Orthorhombic NbW2Mo3 from first principles

The starting structure is that of W (Im-3m), with 1/2 of the W replaced by Mo and 1/6 of the W replaced by Nb in one ordered arrangement.

PBE: plane-wave DFT (Quantum ESPRESSO), gave the structure
MACE-MPA-0: machine-learned potential, relaxed for itself

Computing times, on virtual CPUs of a shared server
Method | k-points | One run
PBE (Quantum ESPRESSO) | 11×9×9 | 2.8 min on 8 CPUs
MACE-MPA-0 | n/a | under 1 s on 1 CPU
One run is the wall time to compute the 6-atom cell from scratch, at fixed geometry with those k-points, plus any analysis of its bands, orbitals and charges, which differs between methods.

The density of states is a broadened average over interpolated bands, and can be 20% or more from the value at the Fermi level itself.

The crystal is orthorhombic (Amm2). Its primitive cell in JSON:
{"lattice_angstrom": [[3.1854, 0.0, 0.0], [0.0, 2.2606, 6.7508], [0.0, -2.2606, 6.7508]], "species": ["Nb", "Mo", "Mo", "Mo", "W", "W"], "fractional": [[0.0, 0.666, 0.666], [0.0, 0.9995, 0.9995], [0.5, 0.4978, 0.4978], [0.0, 0.3343, 0.3343], [0.5, 0.1667, 0.1667], [0.5, 0.8356, 0.8356]]}

Method | Formation energy (eV/atom) | Volume per atom (Å³) | Bulk modulus (GPa) | Density of states at E_F (states/eV per atom)
PBE | −0.045 | 16.20 | n/a | 0.48
MACE-MPA-0 | −0.051 | 16.18 | 322 | n/a

It has no band gap in PBE, and the states at the Fermi level are mainly Mo d and W d.

At 0 K, MACE-MPA-0 finds no imaginary vibration in a supercell of 24 atoms.